Orthorhombic SbGaAlAs3 from first principles

This crystal was built from InGaAlAs3 (C2221; itself made from AlAs by substitution) by replacing In by Sb.

How was it computed?
Structure relaxed by r2SCAN in a DFT program. Relaxed separately: the hybrid HSE06, PBEsol and the machine-learned potential MACE-MPA-0.

Computing times, on virtual CPUs of a shared Intel Xeon server
Method | k-points | One run
r2SCAN | 6×6×6 | 2 min on 8 CPUs
PBEsol | 6×6×6 | 3.6 min on 8 CPUs
HSE06 | 6×6×6 | 4.9 min on 16 CPUs
MACE-MPA-0 | n/a | 1.1 s on 1 CPU
One run is the wall time to compute the 12-atom cell from scratch, at fixed geometry with those k-points, plus any analysis of its bands, orbitals and charges, which differs between methods.

A machine-learned potential finds that this structure, once disturbed, distorts and gains at least 65 meV per atom. HSE06 tends to make a metal's bands too wide and its moments too large, so a GGA is often nearer to measurement. The density of states is a broadened average over interpolated bands, and can be 20% or more from the value at the Fermi level itself.

Where are the atoms?
The crystal is orthorhombic (C2221). Its primitive cell in extended XYZ format, in Å:
12
Lattice="2.7451 -9.1109 0 2.7451 9.1109 0 0 0 6.0669" pbc="T T T"
Al 2.745 -4.489 4.55
Al 2.745 4.489 1.517
Ga 2.745 1.349 4.55
Ga 2.745 -1.349 1.517
As 3.882 3.206 5.78
As 1.266 0 0
As 1.608 -3.206 2.747
As 3.882 -3.206 0.286
As 1.608 3.206 3.32
As 4.225 0 3.033
Sb 2.745 7.171 4.55
Sb 2.745 -7.171 1.517

What does the calculation predict?
Method | Formation energy (eV/atom) | Volume per atom (Å³) | Density of states within 0.4 eV of E_F (states/eV per atom)
r2SCAN | −0.131 | 25.29 | 0.26
HSE06 | −0.125 | 25.13 | 0.19
PBEsol | −0.043 | 24.50 | 0.30
MACE-MPA-0 | −0.129 | 26.60 | n/a

It has no band gap in r2SCAN, and the states at the Fermi level are mainly As p and Sb p. It has none in HSE06 either.

What is known of its stability?
At 0 K, MACE-MPA-0 finds a vibration that is very soft or unstable.